Computed properties of In3Al5As3Sb5 (R3m)

This crystal was modelled from Ga3Al5As3Sb5 (R3m; itself made from AlSb by substitution) by replacing Ga by In.

Method
We optimised the atoms and lattice with plane-wave r2SCAN in our DFT code, keeping the symmetry. We then ran the hybrid HSE06 (VASP) on the result. For comparison we relaxed it with PBEsol (our DFT code).

Computing times, on virtual CPUs of a shared AMD EPYC server
Method | k-points | One run
r2SCAN (our DFT code) | 6×6×6 | 2.3 min on 2 CPUs
PBEsol (our DFT code) | 6×6×6 | 2.7 min on 1 CPU
r2SCAN+D3(BJ)+SOC (our DFT code) | 6×6×6 | 3.3 min on 4 CPUs
HSE06 (VASP) | 4×4×4 | not given
r2SCAN0+SOC (our DFT code) | 4×4×4 | 11 min on 16 CPUs
One run is the wall time to compute the 16-atom cell from scratch, at fixed geometry with those k-points, plus any analysis of its bands, orbitals and charges, which differs between methods. Semilocal runs correct the energies, forces and stresses of HSE06 (VASP) and r2SCAN0+SOC (our DFT code) for a coarse k-mesh, and a single run's time leaves them out.

Spin-orbit coupling is left out of the properties listed below, though the crystal holds Sb. The HSE06 k-mesh is coarse, which can put its gap about 0.1 eV off.

Structure
data_In3Al5As3Sb5
_symmetry_space_group_name_H-M 'R3m'
_symmetry_Int_Tables_number 160
_cell_length_a 4.341
_cell_length_b 4.341
_cell_length_c 85.266
_cell_angle_alpha 90
_cell_angle_beta 90
_cell_angle_gamma 120
loop_
_atom_site_label
_atom_site_fract_x
_atom_site_fract_y
_atom_site_fract_z
Al1 0 0 0
Al2 0 0 0.1292
Al3 0 0 0.4996
Al4 0 0 0.8701
Al5 0 0 0.6247
In1 0 0 0.3771
In2 0 0 0.7516
In3 0 0 0.247
As1 0 0 0.7207
As2 0 0 0.4707
As3 0 0 0.8412
Sb1 0 0 0.3438
Sb2 0 0 0.0981
Sb3 0 0 0.214
Sb4 0 0 0.5936
Sb5 0 0 0.9686

Properties
Property | Method and value
Band gap (eV) | r2SCAN gives 0.11, HSE06 gives 0.36, PBEsol gives 0.00
Formation energy (eV/atom) | r2SCAN gives −0.308, PBEsol gives −0.144
Volume per atom (Å³) | r2SCAN gives 28.99, PBEsol gives 28.70
Bulk modulus (GPa) | r2SCAN gives 55, PBEsol gives 53

The r2SCAN gap is so narrow that the bands may be crossed or inverted. r2SCAN0 typically makes a semiconductor's gap 0.7 eV too wide. The hybrid r2SCAN0+SOC in our DFT code disagrees on the band gap, giving 1.02 eV. VdW-DF2 in the program VASP disagrees on the volume per atom, giving 32.19 Å³.

Stability
At 0 K, the machine-learned potential PET-OMat-S finds no imaginary vibration in a supercell of 64 atoms.